Computed properties of HfCo6Si2Ge4 (P-6m2)

HfCo6Si2Ge4 was modelled from ZrCo6Ge6 (P6/mmm) by replacing 33.3% of the Ge by Si in an ordered pattern, then replacing Zr by Hf.

Method
GPAW relaxed the cell in LDA, with GPAW's LDA PAW data sets, plane waves to 650 eV, Gaussian smearing of 0.1 eV. That geometry also served for r2SCAN (GPAW). A copy was also relaxed with the machine-learned potential MACE-MPA-0 and optB88-vdW (VASP).

Computing times, on virtual CPUs of a shared server
Method | k-points | One run
LDA (GPAW) | 7×7×4 | 3 min on 2 CPUs
optB88-vdW (VASP) | 7×7×4 | not given
r2SCAN (GPAW) | 7×7×4 | 3.6 min on 8 CPUs
MACE-MPA-0 | n/a | under 1 s on 1 CPU
One run is the wall time to compute the 13-atom cell from scratch, at fixed geometry with those k-points, plus any analysis of its bands, orbitals and charges, which differs between methods.

The density of states is a broadened average over interpolated bands, and can be 20% or more from the value at the Fermi level itself. The properties listed below are for a state with no moment on Co.

Properties
Property | Method and value
Formation energy (eV/atom) | LDA gives −0.523, MACE-MPA-0 gives −0.396, optB88-vdW gives −0.342
Volume per atom (Å³) | LDA gives 12.08, MACE-MPA-0 gives 12.89, optB88-vdW gives 12.93
Bulk modulus (GPa) | MACE-MPA-0 gives 185
Density of states within 0.4 eV of E_F (states/eV per atom) | LDA gives 0.65, r2SCAN gives 0.52, optB88-vdW gives 0.69

It has no band gap in LDA, and the states at the Fermi level are mainly Co d.

Stability
At 0 K, MACE-MPA-0 finds it unstable, with imaginary vibration at the zone centre (down to 47i cm⁻¹).

Structure
Hexagonal, P-6m2 (No. 187), with a = 4.905 Å, c = 7.540 Å
Co 6n (0.5000, 0.0001, 0.249)
Si 1f (2/3, 1/3, 1/2), 1c (1/3, 2/3, 0)
Ge 2g (0, 0, 0.340), 1e (2/3, 1/3, 0), 1d (1/3, 2/3, 1/2)
Hf 1a (0, 0, 0)